Relaxed structures: RbTcO4

In RbTcO4, every Rb atom was replaced by Na, Ag or Tl. Each began in the structure of RbTcO4, and the atoms and the lattice relaxed within its symmetry.

RbTcO4 (I41/a), relaxed in LDA (SIESTA):
{"group": "I4_1/a", "origin": 2, "cell": {"a": 5.641, "c": 12.433}, "sites": [["O", "16f", 0.1305, 0.0365, 0.7041], ["Rb", "4a", 0, 0.25, 0.125], ["Tc", "4b", 0, 0.25, 0.625]]}

NaTcO4 (I41/a), relaxed in PBEsol (VASP):
{"group": "I4_1/a", "origin": 2, "cell": {"a": 5.328, "c": 11.618}, "sites": [["Na", "4b", 0, 0.25, 0.625], ["O", "16f", 0.1304, 0.0187, 0.2084], ["Tc", "4a", 0, 0.25, 0.125]]}

NaTcO4 (I41/a), relaxed in LDA (SIESTA):
{"group": "I4_1/a", "origin": 2, "cell": {"a": 5.168, "c": 11.25}, "sites": [["Na", "4b", 0, 0.25, 0.625], ["O", "16f", 0.1419, 0.0135, 0.2112], ["Tc", "4a", 0, 0.25, 0.125]]}

TlTcO4 (I41/a), relaxed in LDA (SIESTA):
{"group": "I4_1/a", "origin": 2, "cell": {"a": 5.572, "c": 12.108}, "sites": [["O", "16f", 0.1365, 0.034, 0.2057], ["Tc", "4a", 0, 0.25, 0.125], ["Tl", "4b", 0, 0.25, 0.625]]}
